Relaxed structures: Ta2W2MoN5

Hydrostatic pressure was applied to Ta2W2MoN5. The atoms and the lattice relaxed at each pressure.

Ta2W2MoN5 (C2), at 2 GPa, relaxed in PBEsol (VASP):
{"group": "C2", "cell": {"a": 6.393, "b": 4.98, "c": 6.423, "beta": 90.11}, "sites": [["Mo", "2a", 0, 0.1999, 0], ["N", "2b", 0, 0.5346, 0.5], ["N", "4c", 0.1039, 0.0325, 0.3021], ["N", "4c", 0.2009, 0.533, 0.0997], ["Ta", "4c", 0.1987, 0.2, 0.6035], ["W", "4c", 0.0992, 0.7006, 0.8046]]}

Ta2W2MoN5 (C2), at 4 GPa, relaxed in PBEsol (VASP):
{"group": "C2", "cell": {"a": 6.384, "b": 4.971, "c": 6.411, "beta": 90.09}, "sites": [["Mo", "2a", 0, 0.1999, 0], ["N", "2b", 0, 0.5347, 0.5], ["N", "4c", 0.1039, 0.0325, 0.3021], ["N", "4c", 0.2009, 0.5329, 0.0997], ["Ta", "4c", 0.1987, 0.2, 0.6034], ["W", "4c", 0.0992, 0.7006, 0.8046]]}

Ta2W2MoN5 (C2), at 6 GPa, relaxed in PBEsol (VASP):
{"group": "C2", "cell": {"a": 6.375, "b": 4.962, "c": 6.4, "beta": 90.07}, "sites": [["Mo", "2a", 0, 0.1998, 0], ["N", "2b", 0, 0.5348, 0.5], ["N", "4c", 0.1038, 0.0325, 0.302], ["N", "4c", 0.2009, 0.5328, 0.0997], ["Ta", "4c", 0.1987, 0.2001, 0.6034], ["W", "4c", 0.0992, 0.7006, 0.8045]]}

Ta2W2MoN5 (C2), at 8 GPa, relaxed in PBEsol (VASP):
{"group": "C2", "cell": {"a": 6.366, "b": 4.954, "c": 6.389, "beta": 90.06}, "sites": [["Mo", "2a", 0, 0.1997, 0], ["N", "2b", 0, 0.5349, 0.5], ["N", "4c", 0.1038, 0.0326, 0.3019], ["N", "4c", 0.2008, 0.5327, 0.0997], ["Ta", "4c", 0.1987, 0.2001, 0.6034], ["W", "4c", 0.0992, 0.7007, 0.8045]]}
